Relaxed structures: ZnO

Biaxial strain was applied to ZnO in the (11-20) plane. Positive strain is tensile. The atoms and the rest of the lattice relaxed, so that the only stress is the imposed one.

ZnO (P63mc), -0.8% biaxial strain in the (11-20) plane, relaxed in r2SCAN (VASP):
{"group": "Cmc2_1", "cell": {"a": 3.271, "b": 5.564, "c": 5.189}, "sites": [["O", "4a", 0, 0.3312, 0.6197], ["Zn", "4a", 0, 0.3323, 0.0013]]}

ZnO (P63mc), -0.8% biaxial strain in the (11-20) plane, relaxed in PBEsol (Quantum ESPRESSO):
{"group": "Cmc2_1", "cell": {"a": 3.262, "b": 5.552, "c": 5.174}, "sites": [["O", "4a", 0, 0.3313, 0.6198], ["Zn", "4a", 0, 0.3323, 0.0012]]}

ZnO (P63mc), +0.8% biaxial strain in the (11-20) plane, relaxed in r2SCAN (VASP):
{"group": "Cmc2_1", "cell": {"a": 3.212, "b": 5.654, "c": 5.273}, "sites": [["O", "4a", 0, 0.3353, 0.1223], ["Zn", "4a", 0, 0.334, 0.4987]]}

ZnO (P63mc), +0.8% biaxial strain in the (11-20) plane, relaxed in PBEsol (Quantum ESPRESSO):
{"group": "Cmc2_1", "cell": {"a": 3.202, "b": 5.642, "c": 5.257}, "sites": [["O", "4a", 0, 0.3352, 0.1221], ["Zn", "4a", 0, 0.3343, 0.4989]]}

ZnO (P63mc), +1.6% biaxial strain in the (11-20) plane, relaxed in r2SCAN (VASP):
{"group": "Cmc2_1", "cell": {"a": 3.183, "b": 5.699, "c": 5.314}, "sites": [["O", "4a", 0, 0.3371, 0.1233], ["Zn", "4a", 0, 0.3349, 0.4977]]}

ZnO (P63mc), +1.6% biaxial strain in the (11-20) plane, relaxed in PBEsol (Quantum ESPRESSO):
{"group": "Cmc2_1", "cell": {"a": 3.173, "b": 5.686, "c": 5.299}, "sites": [["O", "4a", 0, 0.337, 0.1231], ["Zn", "4a", 0, 0.3352, 0.4979]]}

ZnO (P63mc), +1.6% biaxial strain in the (11-20) plane, other dimensions held, relaxed in r2SCAN (VASP):
{"group": "Cmc2_1", "cell": {"a": 3.239, "b": 5.699, "c": 5.314}, "sites": [["O", "4a", 0, 0.3357, 0.1222], ["Zn", "4a", 0, 0.3333, 0.4988]]}

ZnO (P63mc), +1.6% biaxial strain in the (11-20) plane, other dimensions held, relaxed in PBEsol (Quantum ESPRESSO):
{"group": "Cmc2_1", "cell": {"a": 3.231, "b": 5.686, "c": 5.299}, "sites": [["O", "4a", 0, 0.335, 0.1219], ["Zn", "4a", 0, 0.3342, 0.4991]]}
